Relaxed structures: RuRh2Pt

In RuRh2Pt, every Pt atom was replaced by Zn, Pd or Ag. Each began in the structure of RuRh2Pt, and the atoms and the lattice relaxed within its symmetry.

RuRh2Pt (P4/mmm), relaxed in PBEsol (our DFT code):
{"group": "P4/mmm", "cell": {"a": 2.683, "c": 7.68}, "sites": [["Pt", "1b", 0, 0, 0.5], ["Rh", "2h", 0.5, 0.5, 0.2388], ["Ru", "1a", 0, 0, 0]]}

RuRh2Pt (P4/mmm), relaxed in rev-vdW-DF2 (VASP):
{"group": "P4/mmm", "cell": {"a": 2.702, "c": 7.737}, "sites": [["Pt", "1b", 0, 0, 0.5], ["Rh", "2h", 0.5, 0.5, 0.2385], ["Ru", "1a", 0, 0, 0]]}

RuRh2Pt (P4/mmm), relaxed in SCAN (VASP):
{"group": "P4/mmm", "cell": {"a": 2.678, "c": 7.69}, "sites": [["Pt", "1b", 0, 0, 0.5], ["Rh", "2h", 0.5, 0.5, 0.2392], ["Ru", "1a", 0, 0, 0]]}

RuRh2Pt (P4/mmm), relaxed in mBEEF (VASP):
{"group": "P4/mmm", "cell": {"a": 2.672, "c": 7.663}, "sites": [["Pt", "1b", 0, 0, 0.5], ["Rh", "2h", 0.5, 0.5, 0.2395], ["Ru", "1a", 0, 0, 0]]}

RuRh2Zn (P4/mmm), relaxed in PBEsol (our DFT code):
{"group": "P4/mmm", "cell": {"a": 2.71, "c": 7.259}, "sites": [["Rh", "2h", 0.5, 0.5, 0.2492], ["Ru", "1a", 0, 0, 0], ["Zn", "1b", 0, 0, 0.5]]}

RuRh2Zn (P4/mmm), relaxed in rev-vdW-DF2 (VASP):
{"group": "P4/mmm", "cell": {"a": 2.729, "c": 7.323}, "sites": [["Rh", "2h", 0.5, 0.5, 0.2486], ["Ru", "1a", 0, 0, 0], ["Zn", "1b", 0, 0, 0.5]]}

RuRh2Zn (P4/mmm), relaxed in SCAN (VASP):
{"group": "P4/mmm", "cell": {"a": 2.715, "c": 7.247}, "sites": [["Rh", "2h", 0.5, 0.5, 0.2498], ["Ru", "1a", 0, 0, 0], ["Zn", "1b", 0, 0, 0.5]]}

RuRh2Zn (P4/mmm), relaxed in mBEEF (VASP):
{"group": "P4/mmm", "cell": {"a": 2.709, "c": 7.275}, "sites": [["Rh", "2h", 0.5, 0.5, 0.247], ["Ru", "1a", 0, 0, 0], ["Zn", "1b", 0, 0, 0.5]]}

RuRh2Pd (P4/mmm), relaxed in rev-vdW-DF2 (VASP):
{"group": "P4/mmm", "cell": {"a": 2.697, "c": 7.705}, "sites": [["Pd", "1b", 0, 0, 0.5], ["Rh", "2h", 0.5, 0.5, 0.2385], ["Ru", "1a", 0, 0, 0]]}

RuRh2Pd (P4/mmm), relaxed in SCAN (VASP):
{"group": "P4/mmm", "cell": {"a": 2.681, "c": 7.684}, "sites": [["Pd", "1b", 0, 0, 0.5], ["Rh", "2h", 0.5, 0.5, 0.2377], ["Ru", "1a", 0, 0, 0]]}

RuRh2Pd (P4/mmm), relaxed in mBEEF (VASP):
{"group": "P4/mmm", "cell": {"a": 2.673, "c": 7.667}, "sites": [["Pd", "1b", 0, 0, 0.5], ["Rh", "2h", 0.5, 0.5, 0.2376], ["Ru", "1a", 0, 0, 0]]}

RuRh2Ag (P4/mmm), relaxed in PBEsol (our DFT code):
{"group": "P4/mmm", "cell": {"a": 2.706, "c": 7.767}, "sites": [["Ag", "1b", 0, 0, 0.5], ["Rh", "2h", 0.5, 0.5, 0.2306], ["Ru", "1a", 0, 0, 0]]}

RuRh2Ag (P4/mmm), relaxed in rev-vdW-DF2 (VASP):
{"group": "P4/mmm", "cell": {"a": 2.726, "c": 7.83}, "sites": [["Ag", "1b", 0, 0, 0.5], ["Rh", "2h", 0.5, 0.5, 0.2302], ["Ru", "1a", 0, 0, 0]]}

RuRh2Ag (P4/mmm), relaxed in SCAN (VASP):
{"group": "P4/mmm", "cell": {"a": 2.713, "c": 7.802}, "sites": [["Ag", "1b", 0, 0, 0.5], ["Rh", "2h", 0.5, 0.5, 0.2292], ["Ru", "1a", 0, 0, 0]]}

RuRh2Ag (P4/mmm), relaxed in mBEEF (VASP):
{"group": "P4/mmm", "cell": {"a": 2.707, "c": 7.813}, "sites": [["Ag", "1b", 0, 0, 0.5], ["Rh", "2h", 0.5, 0.5, 0.2277], ["Ru", "1a", 0, 0, 0]]}
